Computed properties of LaSi2Ge3 (Imm2)

This crystal was derived from LaGe5 (Immm) by replacing 40% of the Ge by Si in an ordered pattern.

The geometry is from r2SCAN (500 eV cutoff) under symmetry constraints. Values from PBEsol and the machine-learned potential PET-OMAD-S follow a separate relaxation.

Computing times, on virtual CPUs of a shared AMD EPYC server
Method | k-points | One run
r2SCAN | 12×12×12 | 3.6 min on 1 CPU
PBEsol | 12×12×12 | 2.2 min on 1 CPU
PET-OMAD-S | n/a | under 1 s on 1 CPU
One run is the wall time to compute the 6-atom cell from scratch, at fixed geometry with those k-points, plus any analysis of its bands, orbitals and charges, which differs between methods.

The density of states is a broadened average over interpolated bands, and can be 20% or more from the value at the Fermi level itself.

The crystal is orthorhombic (Imm2). Its primitive cell in POSCAR format:
LaSi2Ge3
1.0
4.9717 -3.1403 -1.9482
4.9717 3.1403 1.9482
-4.9717 -3.1403 1.9482
Ge Si La
3 2 1
Direct
0.5065 0 0.5065
0.4864 0.6822 0.8042
0.1219 0.3178 0.8042
0.5187 0.3269 0.1919
0.865 0.6731 0.1919
0.0014 0 0.0014

At 0 K, r2SCAN finds no imaginary vibration at the zone centre. Its r2SCAN energy of mixing from LaGe5 and LaSi5 in the Immm structure is +5 meV/atom.

Formation energy (eV/atom): r2SCAN gives −0.209, PBEsol gives −0.314, PET-OMAD-S gives −0.295
Volume per atom (Å³): r2SCAN gives 20.28, PBEsol gives 19.56, PET-OMAD-S gives 19.36
Bulk modulus (GPa): PBEsol gives 82, PET-OMAD-S gives 77
Density of states within 0.4 eV of E_F (states/eV per atom): r2SCAN gives 0.40, PBEsol gives 0.43
Shear modulus (GPa): PBEsol gives 48, PET-OMAD-S gives 48
Debye temperature from elasticity (K): PBEsol gives 352, PET-OMAD-S gives 350

It has no band gap in r2SCAN, and the states at the Fermi level are mainly Ge p and Si p.